Relaxed structures: AgZn

Biaxial strain was applied to AgZn in the (001) plane. Positive strain is tensile. The atoms and the rest of the lattice relaxed, so that the only stress is the imposed one.

AgZn (Pm-3m), -2% biaxial strain in the (001) plane, relaxed in r2SCAN (VASP) (doubtful):
{"group": "P4/mmm", "cell": {"a": 3.08, "c": 3.242}, "sites": [["Ag", "1a", 0, 0, 0], ["Zn", "1d", 0.5, 0.5, 0.5]]}

AgZn (Pm-3m), -2% biaxial strain in the (001) plane, relaxed in PBE (GPAW):
{"group": "P4/mmm", "cell": {"a": 3.114, "c": 3.296}, "sites": [["Ag", "1a", 0, 0, 0], ["Zn", "1d", 0.5, 0.5, 0.5]]}

AgZn (Pm-3m), -1% biaxial strain in the (001) plane, relaxed in r2SCAN (VASP):
{"group": "P4/mmm", "cell": {"a": 3.111, "c": 3.182}, "sites": [["Ag", "1a", 0, 0, 0], ["Zn", "1d", 0.5, 0.5, 0.5]]}

AgZn (Pm-3m), -1% biaxial strain in the (001) plane, relaxed in PBE (GPAW):
{"group": "P4/mmm", "cell": {"a": 3.145, "c": 3.219}, "sites": [["Ag", "1a", 0, 0, 0], ["Zn", "1d", 0.5, 0.5, 0.5]]}

AgZn (Pm-3m), +1% biaxial strain in the (001) plane, relaxed in r2SCAN (VASP):
{"group": "P4/mmm", "cell": {"a": 3.174, "c": 3.092}, "sites": [["Ag", "1a", 0, 0, 0], ["Zn", "1d", 0.5, 0.5, 0.5]]}

AgZn (Pm-3m), +1% biaxial strain in the (001) plane, relaxed in PBE (GPAW):
{"group": "P4/mmm", "cell": {"a": 3.209, "c": 3.131}, "sites": [["Ag", "1a", 0, 0, 0], ["Zn", "1d", 0.5, 0.5, 0.5]]}

AgZn (Pm-3m), +2% biaxial strain in the (001) plane, relaxed in r2SCAN (VASP):
{"group": "P4/mmm", "cell": {"a": 3.205, "c": 3.058}, "sites": [["Ag", "1a", 0, 0, 0], ["Zn", "1d", 0.5, 0.5, 0.5]]}

AgZn (Pm-3m), +2% biaxial strain in the (001) plane, relaxed in PBE (GPAW):
{"group": "P4/mmm", "cell": {"a": 3.241, "c": 3.093}, "sites": [["Ag", "1a", 0, 0, 0], ["Zn", "1d", 0.5, 0.5, 0.5]]}

AgZn (Pm-3m), +2% biaxial strain in the (001) plane, other dimensions held, relaxed in r2SCAN (VASP):
{"group": "P4/mmm", "cell": {"a": 3.205, "c": 3.142}, "sites": [["Ag", "1a", 0, 0, 0], ["Zn", "1d", 0.5, 0.5, 0.5]]}

AgZn (Pm-3m), +2% biaxial strain in the (001) plane, other dimensions held, relaxed in PBE (GPAW):
{"group": "P4/mmm", "cell": {"a": 3.241, "c": 3.177}, "sites": [["Ag", "1a", 0, 0, 0], ["Zn", "1d", 0.5, 0.5, 0.5]]}
